Relaxed structures: Sc2Te3

One point defect at a time was put into Sc2Te3: Sc vacancy (site 1 of 2); Te vacancy (5-fold site); Cu interstitial. The perfect cell has 30 atoms. Its lattice was held, and the atoms relaxed.

Sc2Te3 (P-1), relaxed in r2SCAN:
{"group": "P-1", "cell": {"a": 4.144, "b": 7.263, "c": 10.461, "alpha": 103.02, "beta": 90.0, "gamma": 90.0}, "sites": [["Sc", "2i", 0.25, 0.131, 0.1474], ["Sc", "2i", 0.2502, 0.2702, 0.511], ["Te", "2i", 0.2499, 0.5196, 0.3279], ["Te", "2i", 0.2499, 0.9649, 0.6592], ["Te", "2i", 0.25, 0.7513, 0.0012]]}

A neutral Sc vacancy (site 1 of 2) in Sc2Te3 (P-1), 30-atom cell, relaxed in r2SCAN:
29
Lattice="-7.2631 4.1437 -0.0086 7.2631 8.2874 0.0086 2.369 -4.1437 -10.1893" pbc="T T T"
Te 4.142 0.905 -10.186
Te 0.582 3.2 -10.185
Te -3.563 0.622 -10.038
Te 8.562 3.318 -9.918
Sc 3.026 3.11 -8.688
Sc 2.81 -1.064 -8.62
Te -1.947 3.097 -6.878
Te 5.364 7.232 -6.861
Te 5.396 3.121 -6.829
Te 1.804 1.065 -6.717
Te 1.827 5.12 -6.707
Te 1.786 9.378 -6.627
Sc -0.789 0.987 -5.274
Sc -0.732 5.158 -5.244
Sc 6.525 5.251 -5.187
Sc 3.105 7.208 -5.114
Sc -4.197 3.132 -4.989
Sc 3.142 3.165 -4.971
Te 0.548 3.124 -3.476
Te 0.579 7.24 -3.486
Te 0.54 -0.964 -3.438
Te -3.067 1.002 -3.396
Te -2.998 5.197 -3.356
Te 4.293 5.225 -3.297
Sc -0.763 1.229 -1.685
Sc -0.629 5.222 -1.521
Sc -0.434 9.314 -1.53
Te 1.946 9.127 -0.109
Te -1.928 3.196 -0.004

A neutral Sc vacancy (site 1 of 2) in Sc2Te3 (P-1), 30-atom cell, relaxed in PBEsol:
29
Lattice="-7.1044 4.0539 -0.0117 7.1036 8.1064 0.0117 2.3128 -4.0536 -9.9764" pbc="T T T"
Te 0.358 -0.927 -9.941
Te 0.499 3.122 -9.934
Te -3.463 0.555 -9.778
Te 8.299 3.231 -9.646
Sc 2.764 -1.018 -8.463
Sc 2.979 3.045 -8.536
Te -1.873 3.033 -6.796
Te 5.255 7.07 -6.763
Te 5.322 3.061 -6.748
Te 1.737 1.052 -6.621
Te 1.774 5.029 -6.635
Te 1.728 9.15 -6.542
Sc -0.784 0.969 -5.132
Sc -0.704 5.05 -5.117
Sc 6.384 5.135 -5.046
Sc 3.032 7.051 -5.015
Sc -4.104 3.062 -4.928
Sc 3.08 3.099 -4.919
Te 0.568 3.056 -3.381
Te 0.586 7.081 -3.375
Te 0.553 -0.937 -3.325
Te -3.043 0.983 -3.274
Te -2.961 5.085 -3.259
Te 4.169 5.098 -3.179
Sc -0.744 1.195 -1.616
Sc -0.625 5.1 -1.482
Sc -0.455 9.115 -1.478
Te 1.811 4.934 -0.054
Te 1.945 8.976 -0.123

A neutral Te vacancy (5-fold site) in Sc2Te3 (P-1), 30-atom cell, spin-polarized, relaxed in r2SCAN:
29
Lattice="-7.2631 4.1437 -0.0086 7.2631 8.2874 0.0086 2.369 -4.1437 -10.1893" pbc="T T T"
Te 0.499 -0.973 -10.112
Te 0.506 3.036 -10.105
Sc 2.958 -1.024 -8.676
Sc 2.966 3.098 -8.66
Sc 2.953 7.248 -8.697
Te 5.373 3.05 -6.889
Te -1.851 3.157 -6.926
Te 5.406 7.257 -6.818
Te 1.82 1 -6.669
Te 1.824 5.179 -6.716
Te 1.82 9.366 -6.672
Sc -0.767 1.137 -5.274
Sc 6.471 5.061 -5.285
Sc -0.715 5.19 -5.177
Sc -4.003 3.117 -5.072
Sc 3.126 3.099 -4.985
Sc 3.146 7.256 -4.999
Te -2.959 1.039 -3.363
Te 0.572 3.076 -3.441
Te 4.32 5.201 -3.356
Te 0.563 7.295 -3.448
Te -3.006 5.161 -3.342
Sc -0.606 5.175 -1.506
Sc -0.688 1.179 -1.447
Sc -0.694 9.173 -1.437
Te 5.472 7.253 -0.064
Te -5.498 5.183 -0.041
Te 1.801 5.182 -0.008
Te 1.768 9.317 -0.035

A neutral Te vacancy (5-fold site) in Sc2Te3 (P-1), 30-atom cell, spin-polarized, relaxed in PBEsol:
29
Lattice="-7.1044 4.0539 -0.0117 7.1036 8.1064 0.0117 2.3128 -4.0536 -9.9764" pbc="T T T"
Te 0.423 -0.955 -9.879
Te 0.433 2.98 -9.878
Sc 2.894 -1.001 -8.507
Sc 2.901 3.029 -8.492
Sc 2.892 7.094 -8.516
Te 5.29 2.977 -6.792
Te -1.789 3.094 -6.823
Te 5.324 7.1 -6.723
Te 1.748 0.979 -6.578
Te 1.751 5.062 -6.62
Te 1.749 9.16 -6.575
Sc -0.769 1.125 -5.135
Sc 6.316 4.941 -5.137
Sc -3.933 3.052 -4.978
Sc -0.702 5.078 -5.034
Sc 3.053 3.025 -4.914
Sc 3.076 7.092 -4.927
Te 0.587 3.006 -3.328
Te 0.582 7.133 -3.336
Te -2.931 1.01 -3.245
Te -2.979 5.05 -3.222
Te 4.184 5.086 -3.236
Sc -0.59 5.065 -1.468
Sc -0.667 1.139 -1.396
Sc -0.663 8.994 -1.398
Te -5.303 5.069 -0.069
Te 1.803 9.119 -0.055
Te 1.835 5.068 -0.037
Te 5.281 7.093 -0.012

A neutral Cu interstitial in Sc2Te3 (P-1), 30-atom cell, relaxed in r2SCAN:
31
Lattice="-7.2631 4.1437 -0.0086 7.2631 8.2874 0.0086 2.369 -4.1437 -10.1893" pbc="T T T"
Te 0.629 -1.049 -10.188
Te 0.613 3.074 -10.168
Te 7.879 3.157 -10.158
Sc 3.053 -1.037 -8.705
Sc 3.041 3.067 -8.698
Sc 3.037 7.295 -8.682
Te -1.818 3.105 -6.903
Te 5.45 3.112 -6.878
Te 5.446 7.251 -6.873
Te 1.903 1.026 -6.758
Te 1.905 5.179 -6.766
Te 1.884 9.332 -6.744
Sc -0.641 1.057 -5.295
Sc -0.682 5.155 -5.264
Sc 6.578 5.181 -5.216
Sc -4.066 3.102 -5.02
Sc 3.205 3.106 -5.018
Sc 3.185 7.257 -5.022
Te 0.622 -1.024 -3.462
Te 0.632 3.107 -3.504
Te 0.615 7.244 -3.467
Te -2.844 1.028 -3.374
Te -2.913 5.177 -3.38
Te 4.318 5.188 -3.357
Cu 2.001 9.318 -2.603
Sc -0.478 1.057 -1.501
Sc -0.546 5.154 -1.524
Sc -0.664 9.331 -1.477
Te -5.34 5.178 -0.028
Te 1.883 5.177 -0.05
Te 1.882 9.33 -0.035

A neutral Cu interstitial in Sc2Te3 (P-1), 30-atom cell, relaxed in PBEsol:
31
Lattice="-7.1044 4.0539 -0.0117 7.1036 8.1064 0.0117 2.3128 -4.0536 -9.9764" pbc="T T T"
Te 0.538 -1.032 -9.926
Te 0.528 3.011 -9.922
Te 7.635 3.093 -9.916
Sc 2.99 -1.014 -8.535
Sc 2.976 3.005 -8.527
Sc 2.965 7.132 -8.507
Te -1.749 3.039 -6.818
Te 5.362 3.053 -6.781
Te 5.348 7.086 -6.775
Te 1.848 0.999 -6.658
Te 1.832 5.066 -6.659
Te 1.803 9.129 -6.639
Sc -0.622 1.034 -5.176
Sc -0.683 5.04 -5.128
Sc 6.432 5.07 -5.059
Sc -3.981 3.021 -4.941
Sc 3.137 3.041 -4.94
Sc 3.109 7.109 -4.931
Te 0.613 -0.967 -3.358
Te 0.641 3.044 -3.394
Te 0.591 7.053 -3.362
Te -2.752 1.004 -3.276
Te -2.894 5.057 -3.26
Te 4.18 5.077 -3.23
Cu 1.949 9.112 -2.608
Sc -0.55 5.031 -1.47
Sc -0.457 1.045 -1.441
Sc -0.64 9.129 -1.431
Te 1.903 5.065 -0.086
Te 1.91 9.129 -0.051
Te -5.145 5.06 -0.049
